Crystal record: CdBeHg2Te4 (P-42m)

This crystal was built from CdHg3Te4 (P-43m) by replacing 33.3% of the Hg by Zn in an ordered pattern, then replacing Zn by Be.

Method
Structure relaxed by PBEsol in the program VASP. Also run on that structure: r2SCAN (GPAW). Relaxed separately: the machine-learned potential PET-OMAD-S and LDA (GPAW).

Computing times, on virtual CPUs of a shared server
Method | k-points | One run
PBEsol (VASP) | 4×4×4 | not given
LDA (GPAW) | 4×4×4 | 1.7 min on 2 CPUs
r2SCAN (GPAW) | 4×4×4 | 2.2 min on 6 CPUs
PET-OMAD-S | n/a | under 1 s on 1 CPU
One run is the wall time to compute the 8-atom cell from scratch, at fixed geometry with those k-points, plus any analysis of its bands, orbitals and charges, which differs between methods.

Spin-orbit coupling is left out of the properties listed below, though the crystal holds Hg and Te.

Structure
The crystal is tetragonal (P-42m). Its primitive cell in extended XYZ format, in Å:
8
Lattice="6.2539 0 0 0 4.4462 4.4462 0 -4.4462 4.4462" pbc="T T T"
Cd 0 0 0
Te 1.413 0 2.422
Te 4.841 2.024 4.446
Te 1.413 0 6.47
Te 4.841 -2.024 4.446
Be 0 0 4.446
Hg 3.127 -2.223 2.223
Hg 3.127 2.223 2.223

Be has 4 Te at 2.47 Å; Cd has 4 Te at 2.80 Å; Hg has 4 Te at 2.81 Å.

Properties
Property | PBEsol | PET-OMAD-S | r2SCAN | LDA
Band gap (eV) | 0.42 | n/a | 0.92 | 0.51
Formation energy (eV/atom) | −0.222 | −0.225 | n/a | −0.236
Volume per atom (Å³) | 30.91 | 30.87 | n/a | 29.69
Bulk modulus (GPa) | 46 | 45 | n/a | n/a
Harmonic-mean electron mass (m_e) | 0.044 | n/a | n/a | 0.052
Harmonic-mean hole mass (m_e) | 0.11 | n/a | n/a | 0.13
Shear modulus (GPa) | 18 | 16 | n/a | n/a

In PBEsol the gap is direct; the valence edge is mainly Te p; the conduction edge is mainly Hg s and Te s.

Stability
At 0 K, PBEsol finds no imaginary vibration at the zone centre.